Relaxed structures: PbSn2S2Se

One point defect at a time was put into PbSn2S2Se: Se-on-S antisite; Pb-on-Se antisite; Sn vacancy. The perfect cell has 24 atoms. Its lattice was held, and the atoms relaxed.

PbSn2S2Se (P21), relaxed in PBEsol (our DFT code):
{"group": "P2_1", "cell": {"a": 5.972, "b": 5.944, "c": 9.28, "beta": 108.77}, "sites": [["Pb", "2a", 0.2516, 0.4988, 0.999], ["S", "2a", 0.0537, 0.5252, 0.6621], ["S", "2a", 0.3969, 0.5257, 0.3393], ["Se", "2a", 0.2501, 0.0065, 0.9982], ["Sn", "2a", 0.0614, 0.9848, 0.6608], ["Sn", "2a", 0.4037, 0.9848, 0.34]]}

PbSn2S2Se (P21), relaxed in LDA (VASP):
{"group": "P2_1", "cell": {"a": 5.882, "b": 5.867, "c": 9.19, "beta": 108.66}, "sites": [["Pb", "2a", 0.2511, 0.9986, 0.0002], ["S", "2a", 0.0735, 0.9832, 0.6606], ["S", "2a", 0.4085, 0.9829, 0.3393], ["Se", "2a", 0.2506, 0.4948, 0.0005], ["Sn", "2a", 0.0727, 0.5072, 0.6593], ["Sn", "2a", 0.4122, 0.5075, 0.3405]]}

A neutral Se-on-S antisite in PbSn2S2Se (P21), 24-atom cell, relaxed in PBEsol (our DFT code):
24
Lattice="0 5.9723 5.9444 0 -5.9723 5.9444 8.7862 -2.9862 0" pbc="T T T"
S 5.817 -1.629 2.819
S 2.975 1.381 2.834
Se 0.005 -1.497 2.936
Pb 0.01 1.509 2.979
Sn 5.801 -4.371 3.063
Sn 2.987 -1.399 3.051
S 5.822 -4.327 5.8
S 2.981 -1.445 5.839
S 5.779 1.643 5.795
Se 2.962 4.508 5.849
Se 0.053 -4.48 5.911
Pb 8.774 -4.489 5.95
Se 0.009 1.491 5.911
Sn 5.843 -7.562 6.04
Sn 2.985 -4.488 6.044
Sn 5.803 -1.587 6.026
Sn 2.974 1.407 6.033
Pb 8.71 1.477 5.952
S 5.809 -1.625 8.756
S 2.977 1.376 8.767
Se 8.781 -4.483 8.879
Sn 2.985 -1.4 8.903
Pb 0.013 1.506 8.921
Sn 5.793 -4.365 8.995

A neutral Pb-on-Se antisite in PbSn2S2Se (P21), 24-atom cell, relaxed in PBEsol (our DFT code):
24
Lattice="0 5.9723 5.9444 0 -5.9723 5.9444 8.7862 -2.9862 0" pbc="T T T"
S 5.792 -1.689 2.864
Se 0.007 -1.565 2.905
S 3.026 1.366 2.869
Pb 0.023 1.374 2.968
Sn 5.771 -4.373 3.054
Sn 3.027 -1.378 3.06
S 5.789 -4.266 5.78
Pb 0 -1.543 5.807
S 2.994 -1.312 5.775
S 5.773 1.727 5.822
S 3.019 4.677 5.803
Se 0.031 -4.536 5.901
Se 0.009 1.447 5.911
Sn 2.983 -4.536 6.018
Sn 5.817 -1.591 5.978
Sn 2.966 1.401 6.025
Pb 0 4.435 5.953
Sn 5.834 -7.528 6.065
Pb 8.758 -4.576 8.827
S 5.702 -1.643 8.805
S 3.012 1.38 8.807
Pb 0.001 1.452 8.909
Sn 5.716 -4.284 9.074
Sn 3.025 -1.314 9.072

A neutral Sn vacancy in PbSn2S2Se (P21), 24-atom cell, relaxed in PBEsol (our DFT code):
23
Lattice="0 5.9723 5.9444 0 -5.9723 5.9444 8.7862 -2.9862 0" pbc="T T T"
S 5.655 -1.643 2.797
Se 0.241 -1.509 2.925
Sn 2.988 -1.483 2.944
S 2.927 1.15 2.897
Sn 5.67 -4.33 3.041
Pb 0.051 1.487 2.974
S 3.01 -1.401 5.547
S 5.819 -4.282 5.784
S 5.833 1.704 5.794
Se 0.02 -4.489 5.94
Pb 8.779 -4.509 5.935
Sn 2.982 1.4 5.927
Se 0.07 1.485 5.93
Pb 8.759 1.459 5.895
Sn 5.73 -7.571 5.969
Sn 2.947 -4.636 6.086
Sn 5.767 -1.607 6.073
S 2.955 4.557 6.274
S 5.82 -1.7 8.755
S 3.039 1.87 8.804
Pb 8.686 -1.551 8.908
Se 0.04 -1.507 8.873
Sn 5.882 -4.357 8.972

A neutral Sn vacancy in PbSn2S2Se (P21), 24-atom cell, relaxed in LDA (VASP):
23
Lattice="0 5.882 5.8675 0 -5.882 5.8675 8.7067 -2.941 0" pbc="T T T"
S 5.639 -1.568 2.795
Se 0.211 -1.48 2.893
Sn 2.982 -1.463 2.903
S 2.914 1.175 2.858
Pb 0.039 1.481 2.927
Sn 5.665 -4.331 2.962
S 2.974 -1.411 5.526
S 5.752 -4.291 5.766
Sn 2.958 1.394 5.85
Pb 8.703 1.447 5.82
Se 0.029 1.461 5.848
S 5.764 1.599 5.781
Sn 5.688 -7.433 5.857
Se 8.704 -7.361 5.859
Sn 2.94 -4.527 5.942
Pb 0.009 -1.493 5.867
Sn 5.708 -1.553 5.966
S 2.947 4.464 6.15
S 5.749 -1.582 8.676
S 3.026 1.78 8.706
Sn 5.777 -4.302 8.822
Se 0.009 -1.483 8.762
Pb 8.635 -1.511 8.79
